Relaxed structures: Cu2SiSe3

In Cu2SiSe3, every Cu atom was replaced by Li or Au. Each began in the structure of Cu2SiSe3, and the atoms and the lattice relaxed within its symmetry.

Cu2SiSe3 (Cc), relaxed in LDA (VASP):
{"group": "Cc", "cell": {"a": 6.589, "b": 11.535, "c": 6.61, "beta": 108.83}, "sites": [["Cu", "4a", 0.49, 0.2445, 0.9968], ["Cu", "4a", 0.4994, 0.4147, 0.4999], ["Se", "4a", 0.1119, 0.0856, 0.3756], ["Se", "4a", 0.1133, 0.2544, 0.871], ["Se", "4a", 0.1162, 0.4196, 0.3595], ["Si", "4a", 0.4746, 0.0859, 0.4766]]}

Cu2SiSe3 (Cc), relaxed in OFR2 (VASP):
{"group": "Cc", "cell": {"a": 6.64, "b": 11.651, "c": 6.659, "beta": 108.66}, "sites": [["Cu", "4a", 0.4919, 0.2446, 0.9983], ["Cu", "4a", 0.4986, 0.4142, 0.4989], ["Se", "4a", 0.1135, 0.2561, 0.8732], ["Se", "4a", 0.1138, 0.0853, 0.3759], ["Se", "4a", 0.1139, 0.4205, 0.3572], ["Si", "4a", 0.4738, 0.0854, 0.4759]]}

Cu2SiSe3 (Cc), relaxed in r2SCAN+SOC (our DFT code):
{"group": "Cc", "cell": {"a": 6.676, "b": 11.728, "c": 6.682, "beta": 108.48}, "sites": [["Cu", "4a", 0.4909, 0.2452, 0.9975], ["Cu", "4a", 0.4996, 0.4133, 0.499], ["Se", "4a", 0.1122, 0.2581, 0.8737], ["Se", "4a", 0.1123, 0.4213, 0.3557], ["Se", "4a", 0.1169, 0.0847, 0.3773], ["Si", "4a", 0.4736, 0.0849, 0.4761]]}

Cu2SiSe3 (Cc), relaxed in AM05 (SIESTA):
{"group": "Cc", "cell": {"a": 6.701, "b": 11.809, "c": 6.735, "beta": 108.46}, "sites": [["Cu", "4a", 0.0035, 0.0861, 0.0022], ["Cu", "4a", 0.4897, 0.2419, 0.9961], ["Se", "4a", 0.1113, 0.2564, 0.8713], ["Se", "4a", 0.1134, 0.0863, 0.3785], ["Se", "4a", 0.1147, 0.4224, 0.3556], ["Si", "4a", 0.4728, 0.0859, 0.4758]]}

Li2SiSe3 (Cc), relaxed in HSE06 (our DFT code):
{"group": "Cc", "cell": {"a": 6.842, "b": 12.53, "c": 6.598, "beta": 103.46}, "sites": [["Li", "4a", 0.0146, 0.2515, 0.5056], ["Li", "4a", 0.4907, 0.4059, 0.496], ["Se", "4a", 0.3655, 0.4188, 0.1041], ["Se", "4a", 0.3906, 0.2269, 0.6219], ["Se", "4a", 0.4007, 0.0689, 0.165], ["Si", "4a", 0.0325, 0.4192, 0.028]]}

Li2SiSe3 (Cc), relaxed in AM05 (SIESTA):
{"group": "Cc", "cell": {"a": 6.822, "b": 12.72, "c": 6.6, "beta": 102.31}, "sites": [["Li", "4a", 0.0129, 0.2553, 0.5094], ["Li", "4a", 0.4921, 0.4054, 0.494], ["Se", "4a", 0.3687, 0.418, 0.0985], ["Se", "4a", 0.3898, 0.2276, 0.6243], ["Se", "4a", 0.3981, 0.0675, 0.1661], ["Si", "4a", 0.033, 0.4181, 0.0284]]}

Au2SiSe3 (Cc), relaxed in HSE06 (our DFT code):
{"group": "Cc", "cell": {"a": 7.237, "b": 12.857, "c": 6.709, "beta": 95.44}, "sites": [["Au", "4a", 0.1085, 0.2905, 0.631], ["Au", "4a", 0.3874, 0.3382, 0.3582], ["Se", "4a", 0.3405, 0.4344, 0.0449], ["Se", "4a", 0.3887, 0.0627, 0.1972], ["Se", "4a", 0.4374, 0.2286, 0.6607], ["Si", "4a", 0.0321, 0.4259, 0.0285]]}

Au2SiSe3 (Cc), relaxed in LDA (VASP):
{"group": "Cc", "cell": {"a": 6.567, "b": 12.541, "c": 6.428, "beta": 92.82}, "sites": [["Au", "4a", 0.0682, 0.2752, 0.595], ["Au", "4a", 0.4039, 0.3581, 0.3811], ["Se", "4a", 0.3659, 0.0623, 0.2032], ["Se", "4a", 0.3795, 0.4378, 0.0299], ["Se", "4a", 0.4409, 0.2331, 0.6812], ["Si", "4a", 0.0362, 0.4247, 0.0303]]}

Au2SiSe3 (Cc), relaxed in OFR2 (VASP):
{"group": "Cc", "cell": {"a": 6.795, "b": 12.736, "c": 6.545, "beta": 94.1}, "sites": [["Au", "4a", 0.087, 0.2858, 0.6146], ["Au", "4a", 0.3992, 0.3488, 0.3691], ["Se", "4a", 0.3639, 0.4386, 0.0366], ["Se", "4a", 0.3688, 0.0606, 0.1993], ["Se", "4a", 0.4424, 0.2313, 0.6735], ["Si", "4a", 0.0334, 0.425, 0.0276]]}

Au2SiSe3 (Cc), relaxed in r2SCAN+SOC (our DFT code):
{"group": "Cc", "cell": {"a": 6.976, "b": 12.932, "c": 6.659, "beta": 94.3}, "sites": [["Au", "4a", 0.1012, 0.2927, 0.6273], ["Au", "4a", 0.392, 0.3394, 0.3583], ["Se", "4a", 0.3524, 0.4368, 0.0442], ["Se", "4a", 0.377, 0.0607, 0.1997], ["Se", "4a", 0.4402, 0.2299, 0.6633], ["Si", "4a", 0.0319, 0.4257, 0.0278]]}

Au2SiSe3 (Cc), relaxed in AM05 (SIESTA):
{"group": "Cc", "cell": {"a": 6.83, "b": 12.724, "c": 6.572, "beta": 93.47}, "sites": [["Au", "4a", 0.0802, 0.2774, 0.6128], ["Au", "4a", 0.3939, 0.3558, 0.3771], ["Se", "4a", 0.3684, 0.436, 0.0256], ["Se", "4a", 0.3703, 0.0609, 0.2001], ["Se", "4a", 0.4457, 0.2318, 0.679], ["Si", "4a", 0.036, 0.4243, 0.026]]}
